Relaxed structures: Ga2PAs

Films of Ga2PAs with (100) faces were cut to different thicknesses. Each has the bulk's composition, and bare surfaces. Indices refer to the conventional cell of the ordered crystal (Pmn21). On the hexagonal axes of the simpler crystal in which P and As aren't told apart, (100) is of the type {11-20}. The in-plane lattice was held at the bulk's, and all atoms relaxed.

Ga2PAs (Pmn21), relaxed in PBE (VASP):
{"group": "Pmn2_1", "cell": {"a": 3.965, "b": 6.868, "c": 6.528}, "sites": [["As", "2a", 0, 0.4135, 0.1281], ["Ga", "2a", 0, 0.076, 0.9928], ["Ga", "2a", 0, 0.4083, 0.5074], ["P", "2a", 0, 0.0794, 0.6236]]}

The (100) surface of Ga2PAs (Pmn21), 4.0 Å film, relaxed in PBE (VASP):
8
Lattice="6.8679 0 0 0 6.5278 0 0 0 14.9824" pbc="T T F"
As 4.082 4.202 6.205
P 6.214 0.944 6.397
Ga 6.045 3.133 7.174
Ga 4.291 6.421 7.193
Ga 2.577 3.158 7.79
Ga 0.823 6.397 7.809
P 0.654 4.208 8.585
As 2.786 0.938 8.777

The (100) surface of Ga2PAs (Pmn21), 5.9 Å film, relaxed in PBE (VASP):
12
Lattice="6.8679 0 0 0 6.5278 0 0 0 16.9648" pbc="T T F"
As 3.877 4.104 6.23
P 6.452 0.863 6.36
Ga 4.396 6.405 6.835
Ga 5.996 3.088 6.896
Ga 0.452 0.095 8.482
As 2.845 0.926 8.482
Ga 2.921 3.459 8.482
P 0.573 4.174 8.482
Ga 5.996 3.088 10.068
Ga 4.396 6.405 10.129
P 6.452 0.863 10.605
As 3.877 4.104 10.735

The (100) surface of Ga2PAs (Pmn21), 7.9 Å film, relaxed in PBE (VASP):
16
Lattice="6.8679 0 0 0 6.5278 0 0 0 18.9472" pbc="T T F"
As 3.905 4.093 6.197
P 6.392 0.857 6.397
Ga 4.372 6.363 6.926
Ga 5.96 3.064 7.002
Ga 2.849 3.402 8.347
Ga 0.478 0.045 8.423
As 2.83 0.9 8.508
P 0.563 4.15 8.496
As 4.038 4.163 10.44
P 6.305 0.886 10.451
Ga 6.39 3.309 10.525
Ga 4.019 0.138 10.6
Ga 0.907 6.328 11.945
Ga 2.496 3.099 12.021
P 0.476 4.121 12.55
As 2.963 0.829 12.75
